Crystal record: LiScI4 (C2/m)

The starting structure is a calculated one from the Alexandria database (agm005742966).

Method
Structure relaxed by HSE06+D3 in the program VASP. Also run on that structure: TM (VASP). Relaxed separately: r2SCAN+D3(BJ) (our DFT code) and the machine-learned potential PET-MAD-S 1.6+D3(BJ).

Computing times, on virtual CPUs of a shared AMD EPYC server
Method | k-points | One run
HSE06+D3 (VASP) | 4×2×4 | not given
r2SCAN+D3(BJ) (our DFT code) | 6×4×6 | 63 s on 1 CPU
TM (VASP) | 6×4×6 | not given
MS2 (GPAW) | 6×4×6 | not given
sX-LDA (VASP) | 4×2×4 | not given
PET-MAD-S 1.6+D3(BJ) | n/a | under 1 s on 1 CPU
One run is the wall time to compute the 6-atom cell from scratch, at fixed geometry with those k-points, plus any analysis of its bands, orbitals and charges, which differs between methods. Semilocal runs correct the energies, forces and stresses of HSE06+D3 (VASP) and sX-LDA (VASP) for a coarse k-mesh, and a single run's time leaves them out.

Spin-orbit coupling is left out of the properties listed below, though the crystal holds I. The formation energy's elemental references include the I2 molecule. HSE06+D3 (VASP): In tests on layered crystals, this functional mostly had a layer's own lattice within 1%, but put the layers 2 to 3% too far apart. TM is Tao and Mo's meta-GGA, which comes from an expansion of the density matrix. TM typically makes a semiconductor's gap 1.0 eV too narrow. The HSE06+D3 k-mesh is coarse, which can put its gap about 0.05 eV off.

Structure
Monoclinic, C2/m (No. 12), with a = 15.737 Å, b = 4.166 Å, c = 7.237 Å, β = 117.0°
Li 2a (0, 0, 0)
Sc 2d (0, 1/2, 1/2)
I 4i (0.1217, 0, 0.778), 4i (0.6143, 0, 0.291)

Li has 6 I at 2.93 to 3.01 Å; Sc has 6 I at 2.83 to 2.92 Å.

Properties
Property | Method and value
Band gap (eV) | HSE06+D3 gives 2.61, r2SCAN+D3(BJ) gives 1.83, TM gives 1.68
Formation energy (eV/atom) | r2SCAN+D3(BJ) gives −1.664, PET-MAD-S 1.6+D3(BJ) gives −1.665
Volume per atom (Å³) | HSE06+D3 gives 35.23, r2SCAN+D3(BJ) gives 34.18, PET-MAD-S 1.6+D3(BJ) gives 33.70
Bulk modulus (GPa) | PET-MAD-S 1.6+D3(BJ) gives 15
Shear modulus (GPa) | PET-MAD-S 1.6+D3(BJ) gives 10
Highest TO phonon at Γ (cm⁻¹) | PET-MAD-S 1.6+D3(BJ) gives 280

In HSE06+D3 the valence edge is mainly I p; the conduction edge is mainly Sc d. Local-orbital LDA in the program SIESTA disagrees on the volume per atom, giving 31.18 Å³.

Stability
At 0 K, rVV10 in our DFT code finds no imaginary vibration at the zone centre.